Relaxed structures: Ca2VN3

Hydrostatic pressure was applied to Ca2VN3. The atoms and the lattice relaxed at each pressure.

Ca2VN3 (C2/c), at 2 GPa, relaxed in PBEsol:
{"group": "C2/c", "cell": {"a": 5.494, "b": 10.265, "c": 11.447, "beta": 92.38}, "sites": [["Ca", "8f", 0.2287, 0.3873, 0.4229], ["Ca", "8f", 0.2379, 0.2964, 0.8519], ["N", "4e", 0, 0.0941, 0.75], ["N", "4e", 0, 0.4942, 0.25], ["N", "8f", 0.1735, 0.1638, 0.3716], ["N", "8f", 0.2149, 0.4072, 0.0365], ["V", "8f", 0.2315, 0.0007, 0.8378]]}

Ca2VN3 (C2/c), at 4 GPa, relaxed in PBEsol:
{"group": "C2/c", "cell": {"a": 5.45, "b": 10.215, "c": 11.398, "beta": 92.52}, "sites": [["Ca", "8f", 0.2299, 0.3871, 0.9229], ["Ca", "8f", 0.236, 0.2962, 0.3514], ["N", "4e", 0, 0.0962, 0.25], ["N", "4e", 0, 0.4939, 0.75], ["N", "8f", 0.173, 0.1642, 0.8715], ["N", "8f", 0.2153, 0.407, 0.5358], ["V", "8f", 0.2308, 0.0009, 0.3379]]}

Ca2VN3 (C2/c), at 6 GPa, relaxed in PBEsol:
{"group": "C2/c", "cell": {"a": 5.409, "b": 10.169, "c": 11.352, "beta": 92.63}, "sites": [["Ca", "8f", 0.231, 0.387, 0.923], ["Ca", "8f", 0.2345, 0.2961, 0.3511], ["N", "4e", 0, 0.098, 0.25], ["N", "4e", 0, 0.4934, 0.75], ["N", "8f", 0.1728, 0.1646, 0.8713], ["N", "8f", 0.2159, 0.4068, 0.5352], ["V", "8f", 0.2303, 0.0011, 0.3381]]}
